Relaxed structures: In3P2As

One point defect at a time was put into In3P2As: In-on-P antisite (site 2 of 4); In vacancy (site 4 of 6); In vacancy (site 6 of 6). The perfect cell has 36 atoms. Its lattice was held, and the atoms relaxed.

In3P2As (P3m1), relaxed in LDA (VASP):
{"group": "P3m1", "cell": {"a": 4.161, "c": 20.535}, "sites": [["As", "1c", "2/3", "1/3", 0.2076], ["As", "1c", "2/3", "1/3", 0.5439], ["In", "1b", "1/3", "2/3", 0.1618], ["In", "1b", "1/3", "2/3", 0.4982], ["In", "1b", "1/3", "2/3", 0.8347], ["In", "1c", "2/3", "1/3", 0.3348], ["In", "1c", "2/3", "1/3", 0.6711], ["In", "1c", "2/3", "1/3", 0.9984], ["P", "1b", "1/3", "2/3", 0.0386], ["P", "1b", "1/3", "2/3", 0.3748], ["P", "1b", "1/3", "2/3", 0.7112], ["P", "1c", "2/3", "1/3", 0.8749]]}

A neutral In-on-P antisite (site 2 of 4) in In3P2As (P3m1), 36-atom cell, relaxed in LDA (VASP):
{"group": "P31m", "cell": {"a": 7.207, "c": 20.535}, "sites": [["As", "1a", 0, 0, 0.2063], ["As", "1a", 0, 0, 0.5451], ["As", "2b", "1/3", "2/3", 0.2114], ["As", "2b", "1/3", "2/3", 0.5396], ["In", "1a", 0, 0, 0.0087], ["In", "1a", 0, 0, 0.3326], ["In", "1a", 0, 0, 0.6723], ["In", "1a", 0, 0, 0.8794], ["In", "2b", "1/3", "2/3", 0.0003], ["In", "2b", "1/3", "2/3", 0.3374], ["In", "2b", "1/3", "2/3", 0.6655], ["In", "3c", 0, 0.3292, 0.4969], ["In", "3c", 0, 0.3388, 0.165], ["In", "3c", 0, 0.3507, 0.8292], ["P", "2b", "1/3", "2/3", 0.8756], ["P", "3c", 0, 0.3305, 0.3746], ["P", "3c", 0, 0.3389, 0.0428], ["P", "3c", 0, 0.3391, 0.7068]]}

A neutral In vacancy (site 4 of 6) in In3P2As (P3m1), 36-atom cell, relaxed in LDA (VASP):
{"group": "P31m", "cell": {"a": 7.207, "c": 20.535}, "sites": [["As", "1a", 0, 0, 0.2061], ["As", "1a", 0, 0, 0.5735], ["As", "2b", "1/3", "2/3", 0.2104], ["As", "2b", "1/3", "2/3", 0.5449], ["In", "1a", 0, 0, 0.3341], ["In", "1a", 0, 0, 0.9964], ["In", "2b", "1/3", "2/3", 0.34], ["In", "2b", "1/3", "2/3", 0.6741], ["In", "2b", "1/3", "2/3", 0.9932], ["In", "3c", 0, 0.3104, 0.5047], ["In", "3c", 0, 0.3292, 0.8263], ["In", "3c", 0, 0.3366, 0.1609], ["P", "1a", 0, 0, 0.8729], ["P", "2b", "1/3", "2/3", 0.8689], ["P", "3c", 0, 0.3051, 0.703], ["P", "3c", 0, 0.3283, 0.3792], ["P", "3c", 0, 0.3354, 0.0368]]}

A neutral In vacancy (site 6 of 6) in In3P2As (P3m1), 36-atom cell, relaxed in LDA (VASP):
{"group": "P31m", "cell": {"a": 7.207, "c": 20.535}, "sites": [["As", "1a", 0, 0, 0.2356], ["As", "1a", 0, 0, 0.5425], ["As", "2b", "1/3", "2/3", 0.2086], ["As", "2b", "1/3", "2/3", 0.5382], ["In", "1a", 0, 0, 0.6702], ["In", "1a", 0, 0, 0.998], ["In", "2b", "1/3", "2/3", 0.003], ["In", "2b", "1/3", "2/3", 0.3378], ["In", "2b", "1/3", "2/3", 0.6668], ["In", "3c", 0, 0.3116, 0.168], ["In", "3c", 0, 0.3288, 0.4887], ["In", "3c", 0, 0.3358, 0.8347], ["P", "1a", 0, 0, 0.8738], ["P", "2b", "1/3", "2/3", 0.8775], ["P", "3c", 0, 0.3043, 0.3664], ["P", "3c", 0, 0.3289, 0.0427], ["P", "3c", 0, 0.3354, 0.7099]]}
